Orthorhombic HfTi2In from first principles

The starting structure is a calculated one from the Alexandria database (agm003623995).

Method
The geometry is from PBEsol (our DFT code, 420 eV cutoff) under symmetry constraints. Values from the hybrid HSE06 (our DFT code) follow a separate relaxation.

Computing times, on virtual CPUs of a shared AMD EPYC server
Method | k-points | One run
PBEsol (our DFT code) | 11×9×6 | 35 s on 1 CPU
r2SCAN (our DFT code) | 11×9×6 | 52 s on 1 CPU
HSE06 (our DFT code) | 9×7×5 | 52 s on 2 CPUs
PBEsol+DMFT (w2dynamics) | 14×12×6 | not given
One run is the wall time to compute the 4-atom cell from scratch, at fixed geometry with those k-points, plus any analysis of its bands, orbitals and charges, which differs between methods. DMFT's k-points and times are for primitive cells, which can have fewer atoms, and one run covers its bands and all the iterations of its loop.

The plasma energy is the unscreened one, from the bands' slopes on the Fermi surface, which was sampled on a fine grid of its own, and not on the k-mesh. It is not the plasmon's energy, which is shifted by transitions between bands. Among metals that have been measured, Drude fits to optical data mostly come within 10% of such values for simple and noble metals. They are up to about 40% lower for transition metals and their compounds, and lower still for strongly correlated ones. The mean over directions is a root mean square. Spin-orbit coupling can matter with Hf: in tests on metals with 5d elements, it lowered the plasma energy by 5% typically and 17% at most. The resistivity is only the part that phonons cause in a perfect, ordered crystal, by the Boltzmann equation with harmonic phonons and no thermal expansion. In tests, half of 74 compounds measured 1.1 to 2 times r2SCAN's value, or 1.2 to 2.1 times PBEsol's, in part from their defects. A quarter measured more, carbides often several times as much, and a few about a third less than was computed. Spin-orbit coupling is left out, and can matter with Hf: in tests with Ta, W, Re, Ir and Pt, leaving it out put the resistivity 4 to 36% low. With a mean free path under about 3 nm a real metal's resistivity begins to saturate. That is left out, and may be why PBEsol puts titanium's and vanadium's about 25% high. The mean over directions is the inverse of the mean conductivity, and is near a polycrystal's value. HSE06 tends to make a metal's bands too wide and its moments too large, so a GGA is often nearer to measurement.

Structure
The crystal is orthorhombic (Pmmm). Its primitive cell in POSCAR format:
HfTi2In
1.0
3.0961 0 0
0 3.8028 0
0 0 6.3636
Ti In Hf
2 1 1
Direct
0.5 0.5 0.2478
0.5 0.5 0.7522
0 0 0.5
0 0 0

Stability
At 0 K, PBEsol finds no imaginary vibration in a supercell of 128 atoms, though r2SCAN in our DFT code finds an imaginary vibration in a supercell of 128 atoms, which may only come from too few k-points.

Properties
Formation energy (eV/atom): PBEsol gives −0.114, HSE06 gives −0.075
Volume per atom (Å³): PBEsol gives 18.73, HSE06 gives 19.48
Resistivity from phonons at 300 K (mean over directions), in μΩ cm: PBEsol gives 53.7
Drude plasma energy (mean over directions), in eV: PBEsol gives 3.86

It has no band gap in PBEsol, and the states at the Fermi level are mainly Ti d and Hf d. It has none in HSE06 either. GAM in the program VASP has no result, as it relaxes the crystal to another structure. Dynamical mean-field theory (PBEsol+DMFT in w2dynamics; U = 3.7 eV and J = 0.57 eV on Ti d) describes the paramagnet at 600 K. Such results depend on U and J. The paramagnet is a Fermi liquid. It has a mass enhancement of 1.2 and no large unscreened d moment.